Relaxed structures: RbKPdC2

In RbKPdC2, every K atom was replaced by Na or Cs. Each began in the structure of RbKPdC2, and the atoms and the lattice relaxed within its symmetry.

RbKPdC2 (P3m1), relaxed in HSE06 (VASP):
{"group": "P3m1", "cell": {"a": 5.299, "c": 5.278}, "sites": [["C", "1c", "2/3", "1/3", 0.6584], ["C", "1c", "2/3", "1/3", 0.8968], ["K", "1b", "1/3", "2/3", 0.5542], ["Pd", "1c", "2/3", "1/3", 0.2788], ["Rb", "1a", 0, 0, 0.9929]]}

RbKPdC2 (P3m1), relaxed in PBEsol (Quantum ESPRESSO):
{"group": "P3m1", "cell": {"a": 5.204, "c": 5.238}, "sites": [["C", "1c", "2/3", "1/3", 0.6558], ["C", "1c", "2/3", "1/3", 0.8987], ["K", "1b", "1/3", "2/3", 0.5531], ["Pd", "1c", "2/3", "1/3", 0.2783], ["Rb", "1a", 0, 0, 0.9953]]}

RbKPdC2 (P3m1), relaxed in LDA (GPAW):
{"group": "P3m1", "cell": {"a": 5.086, "c": 5.175}, "sites": [["C", "1c", "2/3", "1/3", 0.6552], ["C", "1c", "2/3", "1/3", 0.8992], ["K", "1b", "1/3", "2/3", 0.5539], ["Pd", "1c", "2/3", "1/3", 0.2784], ["Rb", "1a", 0, 0, 0.9944]]}

RbKPdC2 (P3m1), relaxed in vdW-DF-cx (SIESTA):
{"group": "P3m1", "cell": {"a": 5.215, "c": 5.307}, "sites": [["C", "1c", "2/3", "1/3", 0.6544], ["C", "1c", "2/3", "1/3", 0.8993], ["K", "1b", "1/3", "2/3", 0.5544], ["Pd", "1c", "2/3", "1/3", 0.2779], ["Rb", "1a", 0, 0, 0.9951]]}

RbNaPdC2 (P3m1), relaxed in PBEsol (Quantum ESPRESSO):
{"group": "P3m1", "cell": {"a": 5.013, "c": 5.221}, "sites": [["C", "1c", "2/3", "1/3", 0.6734], ["C", "1c", "2/3", "1/3", 0.917], ["Na", "1b", "1/3", "2/3", 0.5173], ["Pd", "1c", "2/3", "1/3", 0.298], ["Rb", "1a", 0, 0, 0.9753]]}

RbNaPdC2 (P3m1), relaxed in r2SCAN (VASP):
{"group": "P3m1", "cell": {"a": 5.053, "c": 5.243}, "sites": [["C", "1c", "2/3", "1/3", 0.6723], ["C", "1c", "2/3", "1/3", 0.9134], ["Na", "1b", "1/3", "2/3", 0.5232], ["Pd", "1c", "2/3", "1/3", 0.2963], ["Rb", "1a", 0, 0, 0.976]]}

RbNaPdC2 (P3m1), relaxed in LDA (GPAW):
{"group": "P3m1", "cell": {"a": 4.91, "c": 5.158}, "sites": [["C", "1c", "2/3", "1/3", 0.6725], ["C", "1c", "2/3", "1/3", 0.9173], ["Na", "1b", "1/3", "2/3", 0.5164], ["Pd", "1c", "2/3", "1/3", 0.298], ["Rb", "1a", 0, 0, 0.9769]]}

RbNaPdC2 (P3m1), relaxed in vdW-DF-cx (SIESTA):
{"group": "P3m1", "cell": {"a": 5.023, "c": 5.295}, "sites": [["C", "1c", "2/3", "1/3", 0.6667], ["C", "1c", "2/3", "1/3", 0.9123], ["Na", "1b", "1/3", "2/3", 0.5292], ["Pd", "1c", "2/3", "1/3", 0.2924], ["Rb", "1a", 0, 0, 0.9805]]}

RbCsPdC2 (P3m1), relaxed in PBEsol (Quantum ESPRESSO):
{"group": "P3m1", "cell": {"a": 5.451, "c": 5.251}, "sites": [["C", "1c", "2/3", "1/3", 0.6624], ["C", "1c", "2/3", "1/3", 0.9048], ["Cs", "1b", "1/3", "2/3", 0.5406], ["Pd", "1c", "2/3", "1/3", 0.2819], ["Rb", "1a", 0, 0, 0.9914]]}

RbCsPdC2 (P3m1), relaxed in r2SCAN (VASP):
{"group": "P3m1", "cell": {"a": 5.554, "c": 5.27}, "sites": [["C", "1c", "2/3", "1/3", 0.6591], ["C", "1c", "2/3", "1/3", 0.8991], ["Cs", "1b", "1/3", "2/3", 0.5537], ["Pd", "1c", "2/3", "1/3", 0.2774], ["Rb", "1a", 0, 0, 0.9918]]}

RbCsPdC2 (P3m1), relaxed in LDA (GPAW):
{"group": "P3m1", "cell": {"a": 5.344, "c": 5.186}, "sites": [["C", "1c", "2/3", "1/3", 0.6607], ["C", "1c", "2/3", "1/3", 0.9042], ["Cs", "1b", "1/3", "2/3", 0.5456], ["Pd", "1c", "2/3", "1/3", 0.2805], ["Rb", "1a", 0, 0, 0.99]]}

RbCsPdC2 (P3m1), relaxed in vdW-DF-cx (SIESTA):
{"group": "P3m1", "cell": {"a": 5.439, "c": 5.317}, "sites": [["C", "1c", "2/3", "1/3", 0.661], ["C", "1c", "2/3", "1/3", 0.9056], ["Cs", "1b", "1/3", "2/3", 0.5414], ["Pd", "1c", "2/3", "1/3", 0.2816], ["Rb", "1a", 0, 0, 0.9915]]}
